Relaxed structures: Ti6NiAs2

In Ti6NiAs2, every Ti atom was replaced by Mn, Hf or Ta. Each began in the structure of Ti6NiAs2, and the atoms and the lattice relaxed within its symmetry.

Ti6NiAs2 (P-62m), relaxed in PBEsol:
{"group": "P-62m", "cell": {"a": 6.892, "c": 3.316}, "sites": [["As", "2d", "1/3", "2/3", 0.5], ["Ni", "1a", 0, 0, 0], ["Ti", "3f", 0, 0.4092, 0], ["Ti", "3g", 0, 0.749, 0.5]]}

Ti6NiAs2 (P-62m), relaxed in HSE06:
{"group": "P-62m", "cell": {"a": 6.911, "c": 3.333}, "sites": [["As", "2d", "1/3", "2/3", 0.5], ["Ni", "1a", 0, 0, 0], ["Ti", "3f", 0, 0.41, 0], ["Ti", "3g", 0, 0.7503, 0.5]]}

Ti6NiAs2 (P-62m), relaxed in HISS:
{"group": "P-62m", "cell": {"a": 6.877, "c": 3.33}, "sites": [["As", "2d", "1/3", "2/3", 0.5], ["Ni", "1a", 0, 0, 0], ["Ti", "3f", 0, 0.4108, 0], ["Ti", "3g", 0, 0.7508, 0.5]]}

Mn6NiAs2 (P-62m), spin-polarized, relaxed in HSE06 (doubtful):
{"group": "P-62m", "cell": {"a": 6.708, "c": 3.996}, "sites": [["As", "2d", "1/3", "2/3", 0.5], ["Mn", "3f", 0, 0.3933, 0], ["Mn", "3g", 0, 0.7608, 0.5], ["Ni", "1a", 0, 0, 0]]}

Mn6NiAs2 (P-62m), spin-polarized, relaxed in HISS (doubtful):
{"group": "P-62m", "cell": {"a": 6.744, "c": 4.038}, "sites": [["As", "2d", "1/3", "2/3", 0.5], ["Mn", "3f", 0, 0.3911, 0], ["Mn", "3g", 0, 0.7614, 0.5], ["Ni", "1a", 0, 0, 0]]}

Hf6NiAs2 (P-62m), relaxed in HSE06:
{"group": "P-62m", "cell": {"a": 7.421, "c": 3.543}, "sites": [["As", "2d", "1/3", "2/3", 0.5], ["Hf", "3f", 0, 0.4091, 0], ["Hf", "3g", 0, 0.7529, 0.5], ["Ni", "1a", 0, 0, 0]]}

Hf6NiAs2 (P-62m), relaxed in HISS:
{"group": "P-62m", "cell": {"a": 7.405, "c": 3.536}, "sites": [["As", "2d", "1/3", "2/3", 0.5], ["Hf", "3f", 0, 0.4089, 0], ["Hf", "3g", 0, 0.7534, 0.5], ["Ni", "1a", 0, 0, 0]]}

Ta6NiAs2 (P-62m), unstable to distortion according to a learned potential, relaxed in HSE06:
{"group": "P-62m", "cell": {"a": 6.957, "c": 3.504}, "sites": [["As", "2d", "1/3", "2/3", 0.5], ["Ni", "1a", 0, 0, 0], ["Ta", "3f", 0, 0.412, 0], ["Ta", "3g", 0, 0.7522, 0.5]]}

Ta6NiAs2 (P-62m), unstable to distortion according to a learned potential, relaxed in HISS:
{"group": "P-62m", "cell": {"a": 6.937, "c": 3.492}, "sites": [["As", "2d", "1/3", "2/3", 0.5], ["Ni", "1a", 0, 0, 0], ["Ta", "3f", 0, 0.4139, 0], ["Ta", "3g", 0, 0.7521, 0.5]]}

Hf6NiAs2 (P-62m), held on the lattice of Ti6NiAs2, relaxed in PBEsol:
{"group": "P-62m", "cell": {"a": 6.892, "c": 3.316}, "sites": [["As", "2d", "1/3", "2/3", 0.5], ["Hf", "3f", 0, 0.4099, 0], ["Hf", "3g", 0, 0.7473, 0.5], ["Ni", "1a", 0, 0, 0]]}

Hf6NiAs2 (P-62m), held on the lattice of Ti6NiAs2, relaxed in HSE06:
{"group": "P-62m", "cell": {"a": 6.911, "c": 3.333}, "sites": [["As", "2d", "1/3", "2/3", 0.5], ["Hf", "3f", 0, 0.4098, 0], ["Hf", "3g", 0, 0.749, 0.5], ["Ni", "1a", 0, 0, 0]]}

Hf6NiAs2 (P-62m), held on the lattice of Ti6NiAs2, relaxed in HISS:
{"group": "P-62m", "cell": {"a": 6.877, "c": 3.33}, "sites": [["As", "2d", "1/3", "2/3", 0.5], ["Hf", "3f", 0, 0.41, 0], ["Hf", "3g", 0, 0.7494, 0.5], ["Ni", "1a", 0, 0, 0]]}
